Relaxed structures: MnCo2Ge

The amount of V in MnCo2Ge was varied, by putting it in place of one Mn atom in cells of 32 and 16 atoms. In each cell the atoms and the lattice relaxed.

V substituting for Mn in MnCo2Ge (Fm-3m), 12.5% V, spin-polarized, relaxed in PBEsol (Quantum ESPRESSO):
{"group": "Fm-3m", "cell": {"a": 11.32}, "sites": [["Co", "32f", 0.1234, 0.1234, 0.3766], ["Co", "32f", 0.1253, 0.1253, 0.1253], ["Ge", "8c", 0.25, 0.25, 0.25], ["Ge", "24e", 0, 0, 0.248], ["Mn", "4a", 0, 0, 0], ["Mn", "24d", 0, 0.25, 0.25], ["V", "4b", 0, 0, 0.5]]}

V substituting for Mn in MnCo2Ge (Fm-3m), 25% V, spin-polarized, relaxed in PBEsol (Quantum ESPRESSO):
{"group": "Pm-3m", "cell": {"a": 5.667}, "sites": [["Co", "8g", 0.2522, 0.2522, 0.2522], ["Ge", "1a", 0, 0, 0], ["Ge", "3c", 0, 0.5, 0.5], ["Mn", "3d", 0, 0, 0.5], ["V", "1b", 0.5, 0.5, 0.5]]}
